Relaxed structures: MgCoPd6

In MgCoPd6, one Pd atom in 24 (next to 4 Mg and 8 Pd) was replaced by Ni, Cd or Pt. All runs used one cell of 32 atoms, in which the atoms and the lattice relaxed.

MgCoPd6 (P4/mmm), spin-polarized, relaxed in PBEsol:
{"group": "P4/mmm", "cell": {"a": 3.843, "c": 7.748}, "sites": [["Co", "1b", 0, 0, 0.5], ["Mg", "1a", 0, 0, 0], ["Pd", "1c", 0.5, 0.5, 0], ["Pd", "1d", 0.5, 0.5, 0.5], ["Pd", "4i", 0, 0.5, 0.2595]]}

Ni substituting for Pd (next to 4 Mg and 8 Pd) in MgCoPd6 (P4/mmm), 1 in 24, spin-polarized, relaxed in PBEsol:
{"group": "I4/mmm", "cell": {"a": 7.689, "c": 15.349}, "sites": [["Co", "8f", 0.25, 0.25, 0.25], ["Mg", "8h", 0.2498, 0.2498, 0], ["Ni", "2b", 0, 0, 0.5], ["Pd", "2a", 0, 0, 0], ["Pd", "4c", 0, 0.5, 0], ["Pd", "4d", 0, 0.5, 0.25], ["Pd", "4e", 0, 0, 0.2506], ["Pd", "16n", 0, 0.2475, 0.3732], ["Pd", "16n", 0, 0.2504, 0.1298]]}

Cd substituting for Pd (next to 4 Mg and 8 Pd) in MgCoPd6 (P4/mmm), 1 in 24, spin-polarized, relaxed in PBEsol:
{"group": "I4/mmm", "cell": {"a": 7.733, "c": 15.444}, "sites": [["Cd", "2b", 0, 0, 0.5], ["Co", "8f", 0.25, 0.25, 0.25], ["Mg", "8h", 0.2412, 0.2412, 0], ["Pd", "2a", 0, 0, 0], ["Pd", "4c", 0, 0.5, 0], ["Pd", "4d", 0, 0.5, 0.25], ["Pd", "4e", 0, 0, 0.2516], ["Pd", "16n", 0, 0.2495, 0.1309], ["Pd", "16n", 0, 0.2516, 0.3712]]}

Pt substituting for Pd (next to 4 Mg and 8 Pd) in MgCoPd6 (P4/mmm), 1 in 24, spin-polarized, relaxed in PBEsol:
{"group": "I4/mmm", "cell": {"a": 7.696, "c": 15.459}, "sites": [["Co", "8f", 0.25, 0.25, 0.25], ["Mg", "8h", 0.2495, 0.2495, 0.5], ["Pd", "2b", 0, 0, 0.5], ["Pd", "4c", 0, 0.5, 0], ["Pd", "4d", 0, 0.5, 0.25], ["Pd", "4e", 0, 0, 0.25], ["Pd", "16n", 0, 0.2499, 0.3701], ["Pd", "16n", 0, 0.25, 0.1294], ["Pt", "2a", 0, 0, 0]]}
